Relaxed structures: MoSeTe

Biaxial strain was applied to MoSeTe in the (0001) plane. Positive strain is tensile. The atoms and the rest of the lattice relaxed, so that the only stress is the imposed one.

MoSeTe (P-6m2), relaxed in LDA (GPAW):
{"group": "P-6m2", "cell": {"a": 3.351, "c": 13.205}, "sites": [["Mo", "1b", 0, 0, 0.5], ["Mo", "1e", "2/3", "1/3", 0], ["Se", "2g", 0, 0, 0.1227], ["Te", "2i", "2/3", "1/3", 0.361]]}

MoSeTe (P-6m2), -1% biaxial strain in the (0001) plane, relaxed in PBE+D3(BJ) (VASP):
{"group": "P-6m2", "cell": {"a": 3.35, "c": 13.266}, "sites": [["Mo", "1b", 0, 0, 0.5], ["Mo", "1e", "2/3", "1/3", 0], ["Se", "2g", 0, 0, 0.1245], ["Te", "2i", "2/3", "1/3", 0.3585]]}

MoSeTe (P-6m2), -1% biaxial strain in the (0001) plane, relaxed in LDA (GPAW):
{"group": "P-6m2", "cell": {"a": 3.317, "c": 13.275}, "sites": [["Mo", "1b", 0, 0, 0.5], ["Mo", "1e", "2/3", "1/3", 0], ["Se", "2g", 0, 0, 0.1229], ["Te", "2i", "2/3", "1/3", 0.3606]]}

MoSeTe (P-6m2), +1% biaxial strain in the (0001) plane, relaxed in PBE+D3(BJ) (VASP):
{"group": "P-6m2", "cell": {"a": 3.417, "c": 13.151}, "sites": [["Mo", "1b", 0, 0, 0.5], ["Mo", "1e", "2/3", "1/3", 0], ["Se", "2g", 0, 0, 0.1239], ["Te", "2i", "2/3", "1/3", 0.3594]]}

MoSeTe (P-6m2), +1% biaxial strain in the (0001) plane, relaxed in LDA (GPAW):
{"group": "P-6m2", "cell": {"a": 3.384, "c": 13.136}, "sites": [["Mo", "1b", 0, 0, 0.5], ["Mo", "1e", "2/3", "1/3", 0], ["Se", "2g", 0, 0, 0.1225], ["Te", "2i", "2/3", "1/3", 0.3613]]}

MoSeTe (P-6m2), +2% biaxial strain in the (0001) plane, relaxed in PBE+D3(BJ) (VASP):
{"group": "P-6m2", "cell": {"a": 3.451, "c": 13.096}, "sites": [["Mo", "1b", 0, 0, 0.5], ["Mo", "1e", "2/3", "1/3", 0], ["Se", "2g", 0, 0, 0.1236], ["Te", "2i", "2/3", "1/3", 0.3599]]}

MoSeTe (P-6m2), +2% biaxial strain in the (0001) plane, relaxed in LDA (GPAW):
{"group": "P-6m2", "cell": {"a": 3.418, "c": 13.07}, "sites": [["Mo", "1b", 0, 0, 0.5], ["Mo", "1e", "2/3", "1/3", 0], ["Se", "2g", 0, 0, 0.1223], ["Te", "2i", "2/3", "1/3", 0.3616]]}

MoSeTe (P-6m2), +2% biaxial strain in the (0001) plane, other dimensions held, relaxed in PBE+D3(BJ) (VASP):
{"group": "P-6m2", "cell": {"a": 3.451, "c": 13.209}, "sites": [["Mo", "1b", 0, 0, 0.5], ["Mo", "1e", "2/3", "1/3", 0], ["Se", "2g", 0, 0, 0.1227], ["Te", "2i", "2/3", "1/3", 0.3609]]}

MoSeTe (P-6m2), +2% biaxial strain in the (0001) plane, other dimensions held, relaxed in LDA (GPAW):
{"group": "P-6m2", "cell": {"a": 3.418, "c": 13.201}, "sites": [["Mo", "1b", 0, 0, 0.5], ["Mo", "1e", "2/3", "1/3", 0], ["Se", "2g", 0, 0, 0.1212], ["Te", "2i", "2/3", "1/3", 0.3629]]}
